Relaxed structures: Rb2ThCl2I4

One point defect at a time was put into Rb2ThCl2I4: Cl vacancy; Rb vacancy; I vacancy. The perfect cell has 36 atoms. Its lattice was held, and the atoms relaxed.

Rb2ThCl2I4 (C2/m), relaxed in r2SCAN:
{"group": "C2/m", "cell": {"a": 13.47, "b": 8.59, "c": 6.677, "beta": 99.16}, "sites": [["Cl", "4i", 0.1528, 0, 0.3021], ["I", "8j", 0.1053, 0.2595, 0.7894], ["Rb", "4i", 0.1608, 0.5, 0.2912], ["Th", "2a", 0, 0, 0]]}

Rb2ThCl2I4 (C2/m), relaxed in PBEsol:
{"group": "C2/m", "cell": {"a": 13.238, "b": 8.427, "c": 6.581, "beta": 99.38}, "sites": [["Cl", "4i", 0.1546, 0, 0.3045], ["I", "8j", 0.1054, 0.2614, 0.7878], ["Rb", "4i", 0.16, 0.5, 0.2868], ["Th", "2a", 0, 0, 0]]}

A neutral Cl vacancy in Rb2ThCl2I4 (C2/m), 36-atom cell, spin-polarized, relaxed in r2SCAN:
35
Lattice="1.1769 8.5897 -6.573 -1.1769 8.5897 6.573 13.4677 0 0.2338" pbc="T T T"
Rb 9.745 8.59 -4.481
Cl 5.033 4.26 -1.889
Cl 5.033 12.92 -1.889
Rb 4.955 8.59 -1.841
Cl 11.751 8.59 -1.778
Rb 11.647 4.291 -1.719
Rb 11.647 12.889 -1.719
I 1.734 6.417 -1.442
I 1.734 10.763 -1.442
I 1.686 2.255 -1.298
I 1.686 14.925 -1.298
I 8.387 2.054 -1.209
I 8.384 6.505 -1.234
I 8.384 10.674 -1.234
I 8.387 15.125 -1.209
Th 0.034 8.59 -0.034
Th 6.719 4.278 0.143
Th 6.719 12.901 0.143
I 5.027 2.065 1.516
I 5.068 6.533 1.483
I 5.068 10.646 1.483
I 5.027 15.114 1.516
I 11.826 2.225 1.645
I 11.853 6.345 1.554
I 11.853 10.834 1.554
I 11.826 14.955 1.645
Rb 1.812 4.429 1.958
Cl 1.708 8.59 2.018
Rb 8.517 8.59 2.002
Rb 1.812 12.751 1.958
Cl 8.43 4.304 2.157
Cl 8.43 12.875 2.157
Cl 10.531 8.59 4.643
Rb 3.704 8.59 4.773
Th 12.184 8.59 6.688

A neutral Cl vacancy in Rb2ThCl2I4 (C2/m), 36-atom cell, spin-polarized, relaxed in PBEsol:
35
Lattice="1.1712 8.4265 -6.476 -1.1712 8.4265 6.476 13.2368 0 0.2005" pbc="T T T"
Rb 9.546 8.427 -4.449
Cl 4.929 4.149 -1.891
Cl 4.929 12.704 -1.891
Rb 4.849 8.427 -1.827
Cl 11.522 8.427 -1.778
Rb 11.439 4.242 -1.678
Rb 11.439 12.611 -1.678
I 1.697 6.284 -1.449
I 1.697 10.569 -1.449
I 1.671 2.209 -1.256
I 8.241 6.392 -1.254
I 8.241 10.461 -1.254
I 1.671 14.644 -1.256
I 8.266 1.998 -1.224
I 8.266 14.855 -1.224
Th 0.033 8.427 -0.021
Th 6.603 4.189 0.124
Th 6.603 12.664 0.124
I 4.976 6.425 1.447
I 4.976 10.428 1.447
I 4.935 1.998 1.486
I 11.639 6.206 1.537
I 11.639 10.647 1.537
I 4.935 14.855 1.486
I 11.632 2.177 1.613
I 11.632 14.676 1.613
Rb 1.79 4.364 1.895
Rb 8.357 8.427 1.905
Rb 1.79 12.489 1.895
Cl 1.699 8.427 2.011
Cl 8.309 4.21 2.115
Cl 8.309 12.643 2.115
Cl 10.347 8.427 4.529
Rb 3.679 8.427 4.703
Th 11.949 8.427 6.555

A neutral Rb vacancy in Rb2ThCl2I4 (C2/m), 36-atom cell, relaxed in r2SCAN:
35
Lattice="1.1769 8.5897 -6.573 -1.1769 8.5897 6.573 13.4677 0 0.2338" pbc="T T T"
Cl 2.814 8.59 -4.575
Rb 9.636 8.59 -4.411
Cl 5.048 4.133 -1.928
Cl 5.048 13.047 -1.928
Cl 11.813 8.59 -1.8
Rb 11.668 4.308 -1.75
Rb 11.668 12.871 -1.75
I 1.644 2.213 -1.385
I 1.644 14.966 -1.385
I 1.622 6.283 -1.301
I 1.622 10.896 -1.301
I 8.427 2.049 -1.23
I 8.477 6.486 -1.246
I 8.477 10.693 -1.246
I 8.427 15.13 -1.23
Th 0.037 8.59 0.002
Th 6.735 4.305 0.089
Th 6.735 12.874 0.089
I 5.067 6.52 1.449
I 5.067 10.66 1.449
I 5.117 2.058 1.484
I 5.117 15.122 1.484
I 11.77 2.253 1.576
I 11.781 6.389 1.603
I 11.781 10.791 1.603
I 11.77 14.927 1.576
Rb 1.851 4.059 2.017
Cl 1.698 8.59 2.047
Rb 8.497 8.59 2.037
Rb 1.851 13.12 2.017
Cl 8.422 4.303 2.13
Cl 8.422 12.876 2.13
Rb 3.755 8.59 4.708
Cl 10.565 8.59 4.765
Th 12.255 8.59 6.803

A neutral Rb vacancy in Rb2ThCl2I4 (C2/m), 36-atom cell, relaxed in PBEsol:
35
Lattice="1.1712 8.4265 -6.476 -1.1712 8.4265 6.476 13.2368 0 0.2005" pbc="T T T"
Th 14.374 8.427 -6.272
Cl 2.804 8.427 -4.495
Rb 9.465 8.427 -4.384
Cl 4.949 4.034 -1.928
Cl 4.949 12.819 -1.928
Cl 11.596 8.427 -1.818
Rb 11.473 4.222 -1.722
Rb 11.473 12.631 -1.722
I 1.618 2.189 -1.376
I 1.618 14.664 -1.376
I 1.604 6.15 -1.305
I 8.345 6.377 -1.251
I 8.345 10.476 -1.251
I 1.604 10.703 -1.305
I 8.294 1.993 -1.226
I 8.294 14.86 -1.226
Th 0.036 8.427 -0.003
Th 6.618 4.224 0.074
Th 6.618 12.629 0.074
I 4.97 6.419 1.419
I 4.97 10.434 1.419
I 5.018 2.006 1.463
I 11.563 2.227 1.541
I 11.563 14.626 1.541
I 5.018 14.847 1.463
I 11.577 6.25 1.557
I 11.577 10.603 1.557
Rb 1.809 4.034 1.948
Rb 1.809 12.819 1.948
Cl 1.681 8.427 2.028
Rb 8.339 8.427 1.968
Cl 8.288 4.223 2.099
Cl 8.288 12.63 2.099
Rb 3.693 8.427 4.658
Cl 10.358 8.427 4.656

A neutral I vacancy in Rb2ThCl2I4 (C2/m), 36-atom cell, spin-polarized, relaxed in r2SCAN:
35
Lattice="1.1769 8.5897 -6.573 -1.1769 8.5897 6.573 13.4677 0 0.2338" pbc="T T T"
I 6.671 6.656 -4.967
Cl 2.971 8.134 -4.623
Rb 9.854 8.916 -4.639
Cl 5.05 13.282 -1.897
Cl 5.062 4.906 -1.785
Rb 4.802 8.372 -1.828
Cl 11.701 8.98 -1.809
Rb 11.642 12.562 -1.718
Rb 11.327 4.036 -1.552
I 1.184 6.101 -1.469
I 1.35 14.758 -1.508
I 1.978 1.966 -1.425
I 1.812 10.576 -1.34
I 8.65 14.87 -1.262
I 8.068 10.369 -1.241
Th 6.762 12.862 0.103
Th 13.379 8.54 0.207
Th 6.654 4.258 0.271
I 11.296 6.594 1.422
I 4.893 2.058 1.527
I 5.723 6.942 1.503
I 4.812 10.935 1.496
I 11.655 15.146 1.556
I 12.269 2.416 1.692
I 12.099 10.941 1.697
Rb 1.981 4.517 1.872
Cl 1.686 8.037 1.894
Rb 1.842 13.195 2.017
Cl 8.514 3.779 2.142
Cl 8.497 12.543 2.102
Rb 8.632 9.109 2.233
Rb 3.758 8.216 4.689
Cl 10.551 9.044 4.901
I 6.819 10.497 5.226
Th -1.104 8.58 6.548

A neutral I vacancy in Rb2ThCl2I4 (C2/m), 36-atom cell, spin-polarized, relaxed in PBEsol:
35
Lattice="1.1712 8.4265 -6.476 -1.1712 8.4265 6.476 13.2368 0 0.2005" pbc="T T T"
I 6.532 6.472 -4.871
Rb 9.698 8.729 -4.657
Cl 2.95 7.985 -4.534
Cl 4.955 13.004 -1.918
Cl 4.975 4.871 -1.772
Cl 11.483 8.808 -1.817
Rb 4.701 8.265 -1.748
Rb 11.419 12.337 -1.654
Rb 11.127 3.958 -1.509
I 1.155 5.982 -1.502
I 1.33 14.499 -1.523
I 1.952 1.97 -1.384
I 7.953 10.161 -1.282
I 1.76 10.436 -1.297
I 8.479 14.669 -1.248
Th 6.657 12.61 0.069
Th 13.151 8.37 0.177
Th 6.455 4.165 0.298
I 11.103 6.435 1.383
I 4.748 10.67 1.435
I 4.869 1.863 1.462
I 5.633 6.834 1.503
I 11.457 14.817 1.491
I 12.062 2.382 1.693
I 11.9 10.725 1.694
Rb 2.007 4.396 1.752
Cl 1.699 7.855 1.853
Rb 1.841 12.939 1.917
Cl 8.393 12.308 2.041
Cl 8.347 3.744 2.099
Rb 8.502 8.947 2.147
Rb 3.671 8.035 4.655
Cl 10.311 8.915 4.829
I 6.656 10.357 5.095
Th -1.102 8.427 6.464
